Computed properties of CdGePCl (P3m1)

CdGePCl was derived from CdSnPCl (P3m1; itself made from GaSe by substitution) by replacing Sn by Ge.

How was it computed?
rev-vdW-DF2: plane-wave DFT (Quantum ESPRESSO), gave the structure

Computing times, on virtual CPUs of a shared server
Method | k-points | One run
rev-vdW-DF2 (Quantum ESPRESSO) | 14×14×2 | 2.1 min on 8 CPUs
r2SCAN (VASP) | 14×14×2 | not given
One run is the wall time to compute the 8-atom cell from scratch, at fixed geometry with those k-points, plus any analysis of its bands, orbitals and charges, which differs between methods.

A machine-learned potential finds that this structure, once disturbed, distorts and gains at least 201 meV per atom. The density of states is a broadened average over interpolated bands, and can be 20% or more from the value at the Fermi level itself. The formation energy's elemental references include orthorhombic P.

What does the calculation predict?
Property | rev-vdW-DF2
Formation energy (eV/atom) | −0.049
Volume per atom (Å³) | 22.13
Density of states at E_F (states/eV per atom) | 0.25

It has no band gap in rev-vdW-DF2. Local-orbital LDA in the program CP2K disagrees on the volume per atom, giving 20.47 Å³.

Where are the atoms?
data_CdGePCl
_symmetry_space_group_name_H-M 'P3m1'
_symmetry_Int_Tables_number 156
_cell_length_a 3.232
_cell_length_b 3.232
_cell_length_c 19.566
_cell_angle_alpha 90
_cell_angle_beta 90
_cell_angle_gamma 120
loop_
_atom_site_label
_atom_site_fract_x
_atom_site_fract_y
_atom_site_fract_z
P1 0 0 0.2139
P2 0.6667 0.3333 0.2793
Cl1 0 0 0.828
Cl2 0.6667 0.3333 0.6742
Cd1 0.3333 0.6667 0.0782
Cd2 0 0 0.4241
Ge1 0.3333 0.6667 0.9222
Ge2 0 0 0.5801